Relaxed structures: CuTe

Sheets with different numbers of (001) layers were taken from layered CuTe, stacked as in the bulk. Each sheet stands free in vacuum, and its atoms and in-plane lattice relaxed.

CuTe (Pmmn), relaxed in rev-vdW-DF2 (Quantum ESPRESSO):
{"group": "Pmmn", "origin": 2, "cell": {"a": 3.198, "b": 3.991, "c": 7.064}, "sites": [["Cu", "2b", 0.25, 0.75, 0.5393], ["Te", "2a", 0.25, 0.25, 0.7776]]}

A sheet of CuTe (Pmmn), 1 layer, relaxed in rev-vdW-DF2 (Quantum ESPRESSO):
4
Lattice="3.2491 0 0 0 3.933 0 0 0 16.9006" pbc="T T F"
Te 0 0 6.491
Cu 0 1.966 8.206
Cu 1.625 0 8.695
Te 1.625 1.966 10.41

A sheet of CuTe (Pmmn), 2 layers, relaxed in rev-vdW-DF2 (Quantum ESPRESSO):
8
Lattice="3.2442 0 0 0 3.9394 0 0 0 23.9724" pbc="T T F"
Te 0 0 6.46
Cu 0 1.97 8.172
Cu 1.622 0 8.672
Te 1.622 1.97 10.381
Te 0 0 13.592
Cu 0 1.97 15.301
Cu 1.622 0 15.8
Te 1.622 1.97 17.512
